Relaxed structures from a DFT study of interstitial Zn in Dy2O3 (Ia-3)

They can include metastable forms and reference structures, such as a clean host or a free molecule. Learned potentials proposed many of the starting structures, and made any amorphous part.

A periodic cell (Dy32O48Zn, charge +2), relaxed in r2SCAN:
81
Lattice="0 0 -10.5989 0 10.5989 0 10.5989 0 0" pbc="T T T"
O 3.813 1.371 -9.57
O 6.783 3.906 -9.576
O 1.479 6.67 -9.565
O 9.071 9.192 -9.543
O 1.001 3.814 -9.234
O 6.31 6.777 -9.233
O 4.258 9.109 -9.235
O 6.659 1.074 -9.139
O 9.725 1.308 -9.137
O 3.898 4.244 -9.119
O 9.187 6.281 -9.132
O 1.35 9.559 -9.085
Dy 5.279 2.679 -8.309
Dy 10.556 7.784 -8.336
Dy 2.31 5.292 -7.959
Dy 7.554 5.292 -7.958
Zn 0.2 10.589 -7.959
Dy 3.123 10.592 -7.957
Dy 8.109 10.594 -7.953
Dy 10.554 2.801 -7.583
Dy 5.277 7.907 -7.604
O 1.343 1.025 -6.829
O 9.186 4.302 -6.782
O 3.896 6.341 -6.796
O 9.722 9.274 -6.779
O 6.657 9.514 -6.775
O 4.258 1.478 -6.679
O 6.308 3.811 -6.68
O 1.002 6.769 -6.681
O 9.057 1.388 -6.378
O 1.477 3.914 -6.351
O 6.783 6.68 -6.34
O 3.812 9.216 -6.342
Dy 2.671 2.326 -5.296
Dy 7.903 2.998 -5.3
Dy 5.275 5.308 -5.295
Dy 10.581 5.298 -5.27
Dy 2.616 7.618 -5.309
Dy 7.926 8.284 -5.291
Dy 5.282 10.583 -5.27
Dy 10.525 0.078 -5.121
O 6.777 1.361 -4.258
O 3.785 3.92 -4.265
O 9.082 6.674 -4.268
O 1.453 9.256 -4.259
O 1.07 1.539 -3.924
O 9.528 3.789 -3.932
O 4.217 6.8 -3.937
O 6.356 9.066 -3.943
O 3.925 1.044 -3.808
O 6.644 4.256 -3.81
O 1.354 6.344 -3.808
O 9.196 9.542 -3.794
Dy 5.285 2.662 -2.99
Dy 10.588 7.914 -3
Dy 2.972 5.293 -2.657
Dy 8.261 5.291 -2.657
Dy 2.332 10.591 -2.658
Dy 7.564 10.592 -2.658
Dy 10.59 2.669 -2.315
Dy 5.285 7.922 -2.325
O 9.196 1.041 -1.52
O 1.356 4.24 -1.507
O 6.644 6.329 -1.509
O 3.927 9.543 -1.508
O 6.356 1.518 -1.372
O 4.218 3.786 -1.379
O 9.528 6.794 -1.384
O 1.071 9.045 -1.393
O 1.458 1.329 -1.059
O 3.786 6.666 -1.051
O 6.779 9.225 -1.055
O 9.085 3.909 -1.048
Dy 10.527 10.506 -0.194
Dy 5.279 0.003 -0.044
Dy 7.927 2.3 -0.024
Dy 2.617 2.968 -0.006
Dy 5.276 5.278 -0.02
Dy 10.581 5.286 -0.046
Dy 7.904 7.584 -0.017
Dy 2.672 8.26 -0.02

A periodic cell (Dy32O48Zn), relaxed in r2SCAN:
81
Lattice="0 0 -10.5989 0 10.5989 0 10.5989 0 0" pbc="T T T"
Dy 5.32 10.576 -10.578
O 9.178 9.235 -9.656
O 3.811 1.356 -9.552
O 6.79 3.894 -9.558
O 1.514 6.667 -9.566
O 9.568 1.511 -9.228
O 1.049 3.797 -9.241
O 9.238 6.243 -9.194
O 6.249 6.718 -9.238
O 4.254 9.102 -9.207
O 6.69 1.043 -9.103
O 3.926 4.23 -9.1
O 1.403 9.561 -9.109
Dy 5.292 2.624 -8.291
Dy 0.073 7.943 -8.32
Dy 8.324 0.068 -7.95
Dy 2.309 5.285 -7.959
Zn 7.962 7.928 -7.959
Dy 2.988 0.012 -7.936
Dy 7.572 5.224 -7.937
Dy 0.006 2.67 -7.607
Dy 5.23 7.957 -7.569
O 1.374 1.07 -6.795
O 9.207 4.254 -6.796
O 3.892 6.338 -6.789
O 4.248 1.501 -6.657
O 6.329 3.783 -6.669
O 1.044 6.794 -6.689
O 9.673 9.2 -6.659
O 6.653 9.661 -6.715
O 9.107 1.407 -6.336
O 1.487 3.94 -6.345
O 3.784 9.23 -6.329
O 6.7 6.655 -6.23
Dy 0.01 0.038 -5.283
Dy 5.286 0.01 -5.264
Dy 2.647 2.324 -5.29
Dy 7.935 2.987 -5.285
Dy 5.26 5.282 -5.287
Dy 10.578 5.319 -5.32
Dy 2.627 7.607 -5.292
Dy 7.958 8.32 -5.24
O 9.103 6.689 -4.257
O 6.795 1.373 -4.23
O 3.78 3.919 -4.228
O 1.502 9.241 -4.247
O 1.068 1.517 -3.917
O 9.552 3.809 -3.94
O 4.227 6.794 -3.924
O 6.339 9.105 -3.898
O 3.922 1.064 -3.782
O 6.657 4.246 -3.797
O 1.357 6.344 -3.811
O 9.229 9.566 -3.787
Dy 5.292 2.647 -2.972
Dy 0.013 7.962 -2.992
Dy 8.291 5.291 -2.674
Dy 2.323 0.007 -2.646
Dy 7.606 0.003 -2.631
Dy 2.974 5.292 -2.649
Dy 0.006 2.65 -2.321
Dy 5.286 7.936 -2.312
O 9.239 1.049 -1.501
O 1.378 4.232 -1.513
O 6.667 6.328 -1.515
O 3.941 9.552 -1.488
O 6.345 1.487 -1.357
O 4.236 3.786 -1.373
O 9.562 6.787 -1.41
O 1.067 9.1 -1.373
O 1.513 1.375 -1.061
O 9.1 3.925 -1.068
O 3.799 6.658 -1.048
O 6.795 9.207 -1.048
Dy 7.948 7.572 -0.083
Dy 0.031 0.011 -0.01
Dy 7.961 2.307 -0.011
Dy 2.652 2.974 -0.005
Dy 0.013 5.287 -0.034
Dy 5.289 5.267 -0.009
Dy 2.671 8.29 -0.005

A periodic cell (Dy32O48Zn, charge -2), relaxed in r2SCAN:
81
Lattice="0 0 -10.5989 0 10.5989 0 10.5989 0 0" pbc="T T T"
Dy 2.637 2.977 -10.589
Dy 5.242 5.319 -10.591
Dy 10.586 5.307 -10.595
Dy 7.923 7.58 -10.598
Dy 10.56 0.055 -10.541
O 3.904 1.424 -9.616
O 6.76 3.954 -9.577
O 9.05 9.194 -9.636
O 1.451 6.733 -9.538
O 1.713 9.926 -9.439
O 9.428 1.696 -9.325
O 1.028 3.823 -9.236
O 6.33 6.768 -9.217
O 4.373 9.058 -9.234
O 6.686 1.04 -9.115
O 3.901 4.267 -9.096
O 9.183 6.284 -9.117
Dy 5.328 2.655 -8.317
Dy 10.511 7.919 -8.184
Dy 2.252 5.292 -7.937
Dy 7.586 5.284 -7.942
Dy 3.286 10.575 -7.917
Dy 8.365 10.565 -7.931
Zn 0.715 10.324 -7.725
Dy 10.561 2.614 -7.65
Dy 5.332 7.932 -7.572
O 1.686 1.375 -7.063
O 9.191 4.249 -6.782
O 3.864 6.364 -6.817
O 6.664 9.559 -6.77
O 6.316 3.823 -6.677
O 0.945 6.667 -6.679
O 4.411 1.519 -6.628
O 9.272 8.801 -6.599
O 9.042 1.372 -6.274
O 1.475 3.956 -6.291
O 6.737 6.616 -6.325
O 3.97 9.209 -6.259
Dy 2.498 7.746 -5.453
Dy 5.363 0.01 -5.258
Dy 2.658 2.307 -5.33
Dy 7.914 2.998 -5.302
Dy 5.206 5.305 -5.309
Dy 10.569 5.261 -5.282
Dy 10.526 10.475 -5.273
Dy 7.839 8.183 -5.21
O 6.805 1.397 -4.197
O 3.765 3.932 -4.247
O 9.056 6.614 -4.196
O 1.456 9.212 -4.14
O 1.013 1.467 -4.007
O 4.217 6.823 -3.954
O 9.495 3.779 -3.916
O 6.304 9.131 -3.861
O 3.904 1.053 -3.79
O 6.607 4.269 -3.803
O 1.341 6.357 -3.825
O 9.188 9.486 -3.776
Dy 5.261 2.653 -2.986
Dy 10.578 7.918 -2.951
Dy 2.957 5.335 -2.682
Dy 2.276 0.007 -2.632
Dy 8.241 5.274 -2.636
Dy 7.604 10.595 -2.631
Dy 10.584 2.647 -2.336
Dy 5.244 7.948 -2.317
O 9.206 1.079 -1.54
O 1.355 4.275 -1.511
O 6.619 6.335 -1.504
O 3.906 9.562 -1.499
O 6.301 1.476 -1.399
O 4.228 3.815 -1.371
O 9.513 6.769 -1.361
O 0.988 9.094 -1.357
O 1.466 1.421 -1.093
O 9.102 3.939 -1.062
O 3.767 6.672 -1.058
O 6.782 9.202 -1.059
Dy 7.893 2.354 -0.049
Dy 2.636 8.336 -0.001
Dy 5.331 10.593 -0.009

A periodic cell (Dy32O48Zn, charge -1, atomic moments summing to 0.6 μB), relaxed in r2SCAN:
81
Lattice="0 0 -10.5989 0 10.5989 0 10.5989 0 0" pbc="T T T"
Dy 2.664 8.287 -10.597
Dy 5.351 10.546 -10.547
O 9.253 9.204 -9.701
O 6.796 3.889 -9.56
O 1.508 6.659 -9.569
O 3.819 1.35 -9.547
O 9.205 6.202 -9.251
O 9.569 1.506 -9.237
O 1.048 3.79 -9.245
O 6.199 6.644 -9.204
O 4.231 9.099 -9.204
O 6.693 1.067 -9.1
O 3.922 4.217 -9.101
O 1.408 9.561 -9.102
Dy 5.3 2.632 -8.287
Dy 0.042 7.923 -8.308
Dy 8.308 0.034 -7.975
Dy 2.315 5.286 -7.962
Zn 7.953 7.938 -7.959
Dy 2.984 0.011 -7.933
Dy 7.586 5.254 -7.919
Dy 10.597 2.662 -7.609
Dy 5.264 7.979 -7.587
O 1.377 1.08 -6.794
O 9.204 4.228 -6.798
O 3.892 6.337 -6.796
O 4.249 1.508 -6.651
O 6.327 3.789 -6.659
O 1.069 6.796 -6.693
O 9.707 9.253 -6.693
O 6.688 9.705 -6.644
O 1.48 3.947 -6.35
O 9.1 1.406 -6.336
O 3.79 9.237 -6.328
O 6.645 6.69 -6.193
Dy 10.547 5.35 -5.351
Dy 0.003 0.045 -5.287
Dy 5.287 0.004 -5.251
Dy 2.645 2.332 -5.294
Dy 7.934 2.982 -5.286
Dy 5.252 5.287 -5.294
Dy 2.635 7.609 -5.3
Dy 7.976 8.308 -5.266
O 6.794 1.377 -4.217
O 3.772 3.92 -4.221
O 9.1 6.693 -4.231
O 1.508 9.245 -4.25
O 1.075 1.524 -3.919
O 9.547 3.817 -3.947
O 4.217 6.794 -3.92
O 6.336 9.1 -3.892
O 3.919 1.076 -3.771
O 6.652 4.249 -3.79
O 1.35 6.349 -3.819
O 9.237 9.569 -3.792
Dy 5.294 2.646 -2.964
Dy 0.011 7.963 -2.986
Dy 2.965 5.295 -2.651
Dy 8.288 5.299 -2.666
Dy 2.332 0.004 -2.645
Dy 7.609 10.596 -2.636
Dy 0.004 2.652 -2.332
Dy 5.287 7.934 -2.315
O 9.245 1.048 -1.508
O 1.378 4.224 -1.523
O 6.66 6.327 -1.508
O 3.947 9.547 -1.48
O 6.35 1.479 -1.351
O 4.224 3.775 -1.377
O 9.562 6.795 -1.408
O 1.079 9.101 -1.377
O 1.525 1.378 -1.074
O 9.102 3.921 -1.079
O 6.798 9.203 -1.07
O 3.792 6.652 -1.047
Dy 0.045 0.01 -0.003
Dy 7.963 2.312 -0.011
Dy 2.653 2.966 -0.003
Dy 0.009 5.294 -0.043
Dy 5.295 5.253 -0.009
Dy 7.923 7.587 -0.045

A periodic cell (Dy32O48Zn, charge +1, atomic moments summing to 0.9 μB), relaxed in r2SCAN:
81
Lattice="0 0 -10.5989 0 10.5989 0 10.5989 0 0" pbc="T T T"
O 3.822 1.373 -9.578
O 6.768 3.927 -9.572
O 1.467 6.664 -9.563
O 9.066 9.204 -9.57
O 9.519 1.567 -9.287
O 1.021 3.812 -9.232
O 6.319 6.777 -9.235
O 4.287 9.09 -9.242
O 6.647 1.055 -9.132
O 3.901 4.247 -9.118
O 9.189 6.292 -9.127
O 1.444 9.512 -9.076
Dy 5.293 2.668 -8.312
Dy 10.536 7.811 -8.303
Dy 8.199 0.004 -7.964
Dy 2.301 5.289 -7.957
Dy 7.562 5.291 -7.958
Zn 0.32 10.594 -7.96
Dy 3.174 10.588 -7.955
Dy 10.53 2.763 -7.618
Dy 5.299 7.916 -7.603
O 1.442 1.033 -6.804
O 9.191 4.29 -6.79
O 3.904 6.338 -6.799
O 6.661 9.532 -6.788
O 4.287 1.491 -6.671
O 6.318 3.807 -6.681
O 1.021 6.767 -6.683
O 9.568 9.061 -6.641
O 1.467 3.908 -6.354
O 9.068 1.383 -6.342
O 6.779 6.662 -6.343
O 3.83 9.208 -6.334
Dy 2.661 2.312 -5.297
Dy 7.91 3 -5.297
Dy 5.271 5.299 -5.301
Dy 10.585 5.297 -5.283
Dy 2.623 7.614 -5.312
Dy 7.928 8.263 -5.295
Dy 5.303 10.585 -5.279
Dy 10.505 0.027 -5.155
O 6.78 1.369 -4.259
O 3.781 3.921 -4.265
O 9.091 6.663 -4.253
O 1.458 9.238 -4.252
O 1.042 1.511 -3.934
O 9.53 3.797 -3.938
O 4.223 6.794 -3.939
O 6.333 9.087 -3.93
O 3.914 1.041 -3.808
O 6.642 4.254 -3.808
O 1.358 6.341 -3.809
O 9.198 9.536 -3.769
Dy 5.279 2.653 -2.995
Dy 10.586 7.919 -2.987
Dy 2.973 5.291 -2.659
Dy 8.259 5.296 -2.662
Dy 2.31 10.592 -2.653
Dy 7.562 10.59 -2.658
Dy 10.582 2.668 -2.324
Dy 5.279 7.931 -2.325
O 9.195 1.05 -1.548
O 1.357 4.243 -1.506
O 6.641 6.332 -1.509
O 3.911 9.538 -1.507
O 6.321 1.487 -1.395
O 4.224 3.79 -1.379
O 9.53 6.788 -1.378
O 1.036 9.081 -1.37
O 1.454 1.349 -1.056
O 9.084 3.928 -1.072
O 3.779 6.664 -1.054
O 6.777 9.214 -1.059
Dy 10.499 10.572 -0.146
Dy 7.91 2.336 -0.035
Dy 2.623 2.97 -0.004
Dy 5.268 5.289 -0.016
Dy 10.581 5.282 -0.033
Dy 7.91 7.586 -0.019
Dy 2.658 8.267 -0.015
Dy 5.298 10.596 -0.037

A periodic cell (Dy32O48Zn, charge +1, atomic moments summing to 0.8 μB), relaxed in r2SCAN:
81
Lattice="0 0 -10.5989 0 10.5989 0 10.5989 0 0" pbc="T T T"
Dy 7.931 2.337 -10.573
Dy 2.668 3.004 -10.556
Dy 5.317 5.294 -10.56
Dy 7.953 7.62 -10.567
Dy 5.302 0.004 -10.537
Dy 0.006 5.331 -10.536
Dy 2.724 8.225 -10.504
Dy 0.084 10.571 -10.501
O 3.811 1.383 -9.519
O 6.805 3.929 -9.516
O 1.516 6.652 -9.483
O 9.131 9.238 -9.545
O 9.559 1.492 -9.245
O 1.049 3.805 -9.197
O 6.346 6.801 -9.19
O 4.29 9.129 -9.161
O 6.677 1.07 -9.075
O 3.938 4.257 -9.064
O 9.222 6.349 -9.065
O 1.389 9.549 -9.035
Dy 0.006 7.921 -8.27
Dy 5.302 2.664 -8.246
Dy 8.269 10.598 -7.955
Dy 3.019 0.012 -7.927
Dy 2.319 5.281 -7.896
Dy 7.603 5.305 -7.913
Dy 10.579 2.673 -7.602
Dy 5.299 7.942 -7.569
O 1.381 1.071 -6.809
O 9.218 4.256 -6.763
O 3.931 6.338 -6.76
O 6.656 9.566 -6.774
O 9.519 9.059 -6.686
O 4.22 1.53 -6.628
O 6.358 3.797 -6.631
O 1.05 6.804 -6.635
O 9.11 1.35 -6.352
O 1.47 3.92 -6.3
O 6.791 6.67 -6.303
O 3.787 9.231 -6.314
Dy 0.056 10.526 -5.487
Dy 5.267 0.013 -5.299
Dy 2.613 2.301 -5.257
Dy 7.959 2.98 -5.264
Dy 5.3 5.288 -5.273
Dy 10.583 5.323 -5.29
Dy 2.664 7.595 -5.27
Dy 7.913 8.294 -5.289
O 6.732 1.394 -4.251
O 3.778 3.921 -4.233
O 9.11 6.721 -4.208
O 1.497 9.213 -4.238
O 0.872 1.418 -3.879
O 9.561 3.85 -3.893
O 4.265 6.788 -3.893
O 6.297 9.114 -3.906
O 9.141 9.653 -3.872
O 3.883 1.054 -3.778
O 6.672 4.258 -3.773
O 1.379 6.322 -3.772
Dy 5.269 2.677 -2.976
Dy 0.053 7.881 -2.931
Zn 10.258 0.087 -2.694
Dy 7.41 0.021 -2.634
Dy 3.019 5.316 -2.615
Dy 8.277 5.33 -2.623
Dy 2.386 10.535 -2.576
Dy 0.029 2.834 -2.256
Dy 5.305 7.926 -2.267
O 9.133 1.181 -1.579
O 6.683 6.348 -1.454
O 1.401 4.321 -1.434
O 3.975 9.536 -1.434
O 6.297 1.508 -1.343
O 4.257 3.814 -1.342
O 9.556 6.801 -1.336
O 1.193 8.931 -1.262
O 1.509 1.385 -1.022
O 9.113 3.968 -1.004
O 3.84 6.657 -1.006
O 6.785 9.229 -1.006

A periodic cell (Dy32O48Zn, charge +1, atomic moments summing to 0.8 μB), relaxed in r2SCAN:
81
Lattice="0 0 -10.5989 0 10.5989 0 10.5989 0 0" pbc="T T T"
Dy 2.651 2.98 -10.579
Dy 10.59 5.288 -10.591
Dy 7.941 7.62 -10.57
Dy 2.664 8.258 -10.589
Dy 0.032 10.562 -10.561
Dy 5.299 10.586 -10.588
Dy 7.968 2.247 -10.449
O 3.807 1.361 -9.551
O 1.476 6.628 -9.579
O 6.806 3.9 -9.521
O 9.118 9.204 -9.533
O 9.585 1.451 -9.172
O 1.025 3.789 -9.23
O 6.341 6.769 -9.226
O 4.281 9.091 -9.237
O 6.669 1.022 -9.073
O 3.934 4.243 -9.108
O 9.218 6.318 -9.105
O 1.395 9.496 -9.08
Dy 5.28 2.635 -8.272
Dy 0.006 7.918 -8.284
Dy 2.315 5.279 -7.953
Dy 7.6 5.295 -7.94
Dy 8.296 10.549 -7.927
Dy 2.997 10.569 -7.95
Dy 0.02 2.63 -7.596
Dy 5.294 7.915 -7.607
O 1.376 1.021 -6.795
O 9.223 4.228 -6.806
O 3.945 6.288 -6.769
O 6.66 9.517 -6.805
O 4.244 1.467 -6.673
O 1.064 6.773 -6.681
O 9.562 9.084 -6.668
O 6.331 3.792 -6.649
O 1.502 3.915 -6.351
O 3.787 9.178 -6.368
O 9.107 1.343 -6.349
O 6.794 6.647 -6.315
Dy 7.957 2.936 -5.39
Dy 2.639 2.285 -5.326
Dy 0.01 5.294 -5.311
Dy 5.296 5.285 -5.283
Dy 2.656 7.578 -5.299
Dy 7.946 8.295 -5.314
Dy 5.27 10.548 -5.311
Dy 0.001 10.582 -5.296
O 6.675 1.347 -4.319
O 3.793 3.908 -4.25
O 9.141 6.719 -4.292
O 1.501 9.204 -4.256
O 1.054 1.478 -3.93
O 9.551 3.866 -3.92
O 4.262 6.772 -3.911
O 6.353 9.08 -3.919
O 3.875 0.989 -3.825
O 1.374 6.328 -3.803
O 9.239 9.542 -3.799
O 6.716 4.146 -3.677
Dy 5.152 2.586 -3.004
Dy 0.035 7.959 -2.993
Zn 7.996 2.749 -2.669
Dy 8.312 5.497 -2.678
Dy 7.634 10.556 -2.67
Dy 2.98 5.296 -2.637
Dy 2.306 10.554 -2.641
Dy 0.094 2.588 -2.314
Dy 5.29 7.953 -2.298
O 1.349 4.238 -1.487
O 6.677 6.375 -1.497
O 3.933 9.553 -1.483
O 9.254 0.983 -1.377
O 6.397 1.553 -1.383
O 4.226 3.779 -1.37
O 9.559 6.809 -1.358
O 1.065 9.073 -1.355
O 8.969 3.882 -1.159
O 1.522 1.35 -1.043
O 3.817 6.646 -1.035
O 6.8 9.24 -1.036
Dy 5.32 5.266 -0.013

A periodic cell (Dy32O48Zn), relaxed in r2SCAN:
81
Lattice="0 0 -10.5989 0 10.5989 0 10.5989 0 0" pbc="T T T"
Dy 5.286 0.007 -10.552
Dy 2.615 8.293 -10.548
O 6.738 3.842 -9.641
O 1.476 6.649 -9.562
O 9.106 9.198 -9.574
O 3.773 1.347 -9.536
O 9.553 1.473 -9.254
O 1.041 3.776 -9.264
O 6.344 6.742 -9.302
O 9.264 6.309 -9.191
O 4.26 9.079 -9.178
O 6.672 1.029 -9.095
O 3.905 4.215 -9.117
O 1.362 9.548 -9.09
Dy 5.281 2.627 -8.323
Dy 10.583 7.919 -8.33
Dy 7.724 5.168 -8.102
Dy 2.296 5.271 -7.977
Dy 8.303 10.581 -7.97
Dy 2.99 10.563 -7.918
Dy 0.031 2.597 -7.642
Dy 5.379 7.875 -7.619
O 1.375 1.013 -6.769
O 9.273 4.17 -6.845
O 3.928 6.297 -6.822
O 6.7 9.567 -6.788
O 4.22 1.526 -6.68
O 6.384 3.742 -6.73
O 7.141 6.566 -6.667
O 0.997 6.753 -6.705
O 9.601 9.1 -6.714
O 9.106 1.344 -6.368
O 1.5 3.903 -6.372
O 3.813 9.217 -6.278
Dy 5.367 5.208 -5.432
Dy 8.039 8.162 -5.44
Dy 5.324 0.116 -5.343
Dy 2.628 2.317 -5.289
Dy 7.98 2.968 -5.33
Dy 10.582 5.247 -5.326
Dy 2.527 7.606 -5.333
Dy 10.566 10.594 -5.291
Zn 5.427 7.821 -4.778
O 6.818 1.394 -4.262
O 3.821 3.988 -4.295
O 9.11 6.625 -4.278
O 1.44 9.209 -4.267
O 1.029 1.476 -3.928
O 9.546 3.772 -3.942
O 6.667 4.241 -3.864
O 3.911 1.088 -3.81
O 1.311 6.301 -3.833
O 9.139 9.496 -3.841
O 3.987 7.006 -3.715
O 6.027 9.327 -3.687
Dy 5.294 2.666 -3.001
Dy 10.562 7.927 -3.006
Dy 2.963 5.31 -2.651
Dy 8.255 5.288 -2.682
Dy 2.312 10.571 -2.663
Dy 7.561 10.588 -2.646
Dy 10.58 2.623 -2.32
Dy 5.232 7.965 -2.045
O 9.219 1.011 -1.517
O 1.367 4.217 -1.534
O 6.656 6.308 -1.49
O 6.317 1.484 -1.379
O 4.221 3.785 -1.404
O 9.539 6.763 -1.411
O 1.025 9.074 -1.382
O 3.864 9.588 -1.379
O 1.488 1.34 -1.068
O 9.086 3.905 -1.064
O 6.787 9.226 -0.967
O 3.756 6.64 -0.947
Dy 0.018 5.276 -0.06
Dy 7.943 2.269 -0.033
Dy 2.638 2.957 -0.025
Dy 5.28 5.251 -0.004
Dy 7.955 7.573 -0.014
Dy 10.59 10.576 -0.024

A periodic cell (Dy32O48Zn), relaxed in r2SCAN:
81
Lattice="0 0 -10.5989 0 10.5989 0 10.5989 0 0" pbc="T T T"
Dy 10.596 5.314 -10.575
Dy 7.956 7.636 -10.567
Dy 10.565 0.003 -10.545
O 3.788 1.372 -9.602
O 6.783 3.915 -9.588
O 1.482 6.691 -9.542
O 9.074 9.25 -9.522
O 6.668 0.994 -9.274
O 9.527 1.515 -9.177
O 1.044 3.817 -9.219
O 3.899 4.3 -9.151
O 6.352 6.768 -9.233
O 4.25 9.088 -9.248
O 9.222 6.347 -9.08
O 1.37 9.566 -9.091
Dy 5.265 2.663 -8.496
Dy 10.569 7.988 -8.279
Dy 3.003 0.003 -7.967
Dy 7.606 5.278 -7.952
Dy 2.303 5.313 -7.949
Dy 8.187 0.109 -7.827
Dy 0.031 2.642 -7.584
Dy 5.29 7.894 -7.644
O 1.415 1.04 -6.794
O 9.239 4.277 -6.759
O 3.921 6.322 -6.776
O 6.643 9.378 -6.781
O 4.205 1.536 -6.684
O 6.27 3.837 -6.677
O 1.038 6.819 -6.669
O 9.543 9.14 -6.659
Zn 6.325 1.716 -6.39
O 3.759 9.188 -6.373
O 1.509 3.943 -6.334
O 6.819 6.616 -6.342
O 9.278 1.428 -6.221
Dy 2.649 2.318 -5.283
Dy 0.042 5.34 -5.289
Dy 5.312 5.306 -5.283
Dy 2.64 7.584 -5.29
Dy 7.975 8.257 -5.312
Dy 0.049 10.581 -5.291
Dy 8.134 3.079 -5.209
Dy 5.191 10.351 -5.196
O 6.801 1.402 -4.215
O 3.818 3.927 -4.241
O 9.129 6.669 -4.234
O 1.542 9.213 -4.215
O 1.057 1.498 -3.898
O 9.656 3.863 -3.869
O 4.258 6.809 -3.92
O 6.38 9.048 -3.902
O 3.929 1.017 -3.799
O 6.72 4.266 -3.79
O 1.386 6.351 -3.787
O 9.249 9.544 -3.798
Dy 5.316 2.644 -3.001
Dy 0.011 7.962 -2.968
Dy 7.631 10.594 -2.653
Dy 2.293 0.006 -2.617
Dy 2.997 5.298 -2.645
Dy 8.318 5.327 -2.609
Dy 0.022 2.648 -2.272
Dy 5.304 7.923 -2.287
O 9.23 1.041 -1.489
O 1.379 4.272 -1.484
O 6.684 6.347 -1.486
O 3.911 9.52 -1.529
O 6.341 1.484 -1.408
O 4.26 3.8 -1.376
O 9.557 6.819 -1.344
O 1.022 9.123 -1.343
O 6.798 9.216 -1.064
O 1.478 1.38 -1.011
O 9.119 3.934 -1.028
O 3.799 6.667 -1.039
Dy 5.296 10.572 -0.054
Dy 7.953 2.283 -0.02
Dy 2.624 3.016 -0.016
Dy 5.302 5.311 -0.028
Dy 2.631 8.29 0.001

A periodic cell (Dy32O48Zn, charge -1, atomic moments summing to 0.6 μB), relaxed in r2SCAN:
81
Lattice="0 0 -10.5989 0 10.5989 0 10.5989 0 0" pbc="T T T"
Dy 5.3 5.345 -10.596
Dy 7.967 7.63 -10.586
O 3.837 1.43 -9.648
O 6.811 3.974 -9.574
O 1.511 6.72 -9.554
O 9.113 9.248 -9.561
O 9.508 1.538 -9.297
O 1.034 3.869 -9.289
O 6.348 6.833 -9.231
O 4.22 9.161 -9.15
O 1.355 9.62 -9.214
O 6.675 1.077 -9.136
O 3.924 4.269 -9.136
O 9.256 6.384 -9.087
Dy 5.315 2.678 -8.332
Dy 0.087 8.031 -8.228
Dy 2.855 0.162 -8.086
Dy 8.279 0.024 -7.995
Dy 2.287 5.281 -7.974
Dy 7.611 5.351 -7.96
Dy 10.5 2.781 -7.731
Dy 5.301 7.962 -7.562
O 1.286 1.338 -7.114
O 9.168 4.317 -6.77
O 3.942 6.239 -6.83
O 6.689 9.596 -6.824
O 4.314 1.518 -6.737
O 6.363 3.806 -6.701
O 0.989 6.685 -6.688
O 9.506 9.145 -6.694
O 9.084 1.412 -6.408
O 1.476 3.954 -6.351
O 6.804 6.688 -6.343
O 4.172 8.872 -5.895
Zn 2.499 9.913 -5.614
Dy 10.573 0.085 -5.418
Dy 2.638 2.258 -5.366
Dy 5.341 0.042 -5.293
Dy 7.947 3.005 -5.309
Dy 5.326 5.258 -5.309
Dy 10.57 5.26 -5.298
Dy 2.653 7.315 -5.289
Dy 7.962 8.312 -5.306
O 3.814 3.897 -4.277
O 9.104 6.695 -4.251
O 6.853 1.387 -4.236
O 1.712 8.987 -4.016
O 1.015 1.521 -3.946
O 9.524 3.797 -3.919
O 4.315 6.672 -3.877
O 6.42 9.123 -3.901
O 6.698 4.271 -3.818
O 1.349 6.217 -3.775
O 9.311 9.59 -3.843
O 4.008 1.103 -3.701
Dy 5.331 2.668 -2.976
Dy 0.033 7.947 -2.998
Dy 7.643 0.003 -2.66
Dy 8.29 5.331 -2.656
Dy 2.351 0.03 -2.645
Dy 3.026 5.258 -2.642
Dy 0.008 2.677 -2.32
Dy 5.299 7.959 -2.341
O 9.226 1.095 -1.533
O 1.378 4.272 -1.495
O 6.673 6.369 -1.5
O 3.944 9.564 -1.475
O 6.36 1.486 -1.379
O 4.284 3.822 -1.369
O 9.549 6.834 -1.38
O 1.026 9.123 -1.361
O 9.11 3.977 -1.051
O 1.492 1.398 -1.05
O 3.805 6.691 -1.04
O 6.81 9.234 -1.04
Dy 5.32 0.003 0
Dy 10.573 0.02 -0.05
Dy 7.939 2.353 -0.042
Dy 2.648 3.029 -0.03
Dy 0.009 5.373 -0.024
Dy 2.652 8.325 -0.005
